Relaxed structures: NbZrTiO6

In NbZrTiO6, every Ti atom was replaced by Si, Ge, Sn or Ta. Each began in the structure of NbZrTiO6, and the atoms and the lattice relaxed within its symmetry.

NbZrTiO6 (P3m1), spin-polarized, unstable to distortion according to a learned potential, relaxed in PBE (VASP):
{"group": "P3m1", "cell": {"a": 3.557, "c": 8.541}, "sites": [["Nb", "1c", "2/3", "1/3", 0.3453], ["O", "1a", 0, 0, 0.4158], ["O", "1a", 0, 0, 0.9089], ["O", "1b", "1/3", "2/3", 0.2658], ["O", "1b", "1/3", "2/3", 0.7394], ["O", "1c", "2/3", "1/3", 0.0887], ["O", "1c", "2/3", "1/3", 0.5809], ["Ti", "1a", 0, 0, 0.6638], ["Zr", "1b", "1/3", "2/3", 0.9914]]}

NbZrSnO6 (P3m1), held on the lattice of NbZrTiO6, relaxed in PBE (VASP):
{"group": "P3m1", "cell": {"a": 3.557, "c": 8.54}, "sites": [["Nb", "1c", "2/3", "1/3", 0.3345], ["O", "1a", 0, 0, 0.4041], ["O", "1a", 0, 0, 0.9232], ["O", "1b", "1/3", "2/3", 0.2579], ["O", "1b", "1/3", "2/3", 0.7507], ["O", "1c", "2/3", "1/3", 0.0913], ["O", "1c", "2/3", "1/3", 0.5691], ["Sn", "1a", 0, 0, 0.6656], ["Zr", "1b", "1/3", "2/3", 0.0036]]}
